Monoclinic Sn2CdZnO4 from first principles

Sn2CdZnO4 was modelled from Mg2CdZnO4 (Pm; itself made from ZnO by substitution) by replacing Mg by Sn.

Method
VASP relaxed the cell in PBE, with PBE PAW potentials (O, Zn, Cd, Sn_d), a 520 eV cutoff, Gaussian smearing of 0.02 eV. That geometry also served for the hybrid HSE06@PBE (GPAW). A copy was also relaxed with the machine-learned potential MACE-MPA-0.

Computing times, on virtual CPUs of a shared server
Method | k-points | One run
PBE (VASP) | 5×8×5 | not given
r2SCAN (VASP) | 5×8×5 | not given
HSE06@PBE (GPAW) | 3×5×3 | 3.5 min on 4 CPUs
MACE-MPA-0 | n/a | under 1 s on 1 CPU
One run is the wall time to compute the 8-atom cell from scratch, at fixed geometry with those k-points, plus any analysis of its bands, orbitals and charges, which differs between methods.

An atom moved by 1.1 Å as the cell relaxed, so its bonds may not be those that it was built with. The HSE06@PBE k-mesh misses a band edge, which was reached by a step of 0.12 eV along the PBE bands. In PBE, the conduction edge lies off the points of symmetry and was only roughly located, which at times puts the electron mass 10% or more off. In PBE, the valence edge lies off the points of symmetry and was only roughly located, which at times puts the hole mass 10% or more off.

Properties
Property | Method and value
Band gap (eV) | PBE gives 0.70, HSE06@PBE gives 1.28
Formation energy (eV/atom) | PBE gives −1.156, MACE-MPA-0 gives −1.293
Volume per atom (Å³) | PBE gives 16.86, MACE-MPA-0 gives 16.36
Bulk modulus (GPa) | MACE-MPA-0 gives 53
Harmonic-mean electron mass (m_e) | PBE gives 0.516
Harmonic-mean hole mass (m_e) | PBE gives 1.73

In PBE the gap is indirect; the valence edge is mainly O p and Sn s.

Stability
At 0 K, MACE-MPA-0 finds no imaginary vibration in a supercell of 64 atoms.

Structure
The crystal is monoclinic (Pm). Its primitive cell in POSCAR format:
Sn2CdZnO4
1.0
5.9182 0 0.194
0 3.5201 0
0.1673 0 6.4817
O Sn Zn Cd
4 2 1 1
Direct
0.1891 0.5 0.8664
0.4451 0 0.6289
0.141 0 0.325
0.6066 0.5 0.2055
0.5551 0.5 0.8154
0.0736 0 0.6716
0.4831 0 0.3097
0.9851 0.5 0.1775